Relaxed structures: CsCl

Hydrostatic pressure was applied to CsCl. The atoms and the lattice relaxed at each pressure.

CsCl (Pm-3m), at 0.5 GPa, relaxed in PBEsol (VASP):
{"group": "Pm-3m", "cell": {"a": 4.037}, "sites": [["Cl", "1b", 0.5, 0.5, 0.5], ["Cs", "1a", 0, 0, 0]]}

CsCl (Pm-3m), at 0.5 GPa, relaxed in LDA (Quantum ESPRESSO):
{"group": "Pm-3m", "cell": {"a": 3.938}, "sites": [["Cl", "1b", 0.5, 0.5, 0.5], ["Cs", "1a", 0, 0, 0]]}

CsCl (Pm-3m), at 1 GPa, relaxed in PBEsol (VASP):
{"group": "Pm-3m", "cell": {"a": 4.007}, "sites": [["Cl", "1b", 0.5, 0.5, 0.5], ["Cs", "1a", 0, 0, 0]]}

CsCl (Pm-3m), at 1 GPa, relaxed in LDA (Quantum ESPRESSO):
{"group": "Pm-3m", "cell": {"a": 3.915}, "sites": [["Cl", "1b", 0.5, 0.5, 0.5], ["Cs", "1a", 0, 0, 0]]}

CsCl (Pm-3m), at 1.5 GPa, relaxed in LDA (Quantum ESPRESSO):
{"group": "Pm-3m", "cell": {"a": 3.894}, "sites": [["Cl", "1b", 0.5, 0.5, 0.5], ["Cs", "1a", 0, 0, 0]]}

CsCl (Pm-3m), at 2 GPa, relaxed in PBEsol (VASP):
{"group": "Pm-3m", "cell": {"a": 3.957}, "sites": [["Cl", "1b", 0.5, 0.5, 0.5], ["Cs", "1a", 0, 0, 0]]}

CsCl (Pm-3m), at 2 GPa, relaxed in LDA (Quantum ESPRESSO):
{"group": "Pm-3m", "cell": {"a": 3.875}, "sites": [["Cl", "1b", 0.5, 0.5, 0.5], ["Cs", "1a", 0, 0, 0]]}
